Relaxed structures: HfB2

In HfB2, every Hf atom was replaced by Zr or Ta. Each began in the structure of HfB2, and the atoms and the lattice relaxed within its symmetry.

TaB2 (P6/mmm), held on the lattice of HfB2, relaxed in PBEsol (VASP):
{"group": "P6/mmm", "cell": {"a": 3.127, "c": 3.447}, "sites": [["B", "2d", "1/3", "2/3", 0.5], ["Ta", "1a", 0, 0, 0]]}

TaB2 (P6/mmm), held on the lattice of HfB2, relaxed in PBE (GPAW):
{"group": "P6/mmm", "cell": {"a": 3.147, "c": 3.494}, "sites": [["B", "2d", "1/3", "2/3", 0.5], ["Ta", "1a", 0, 0, 0]]}
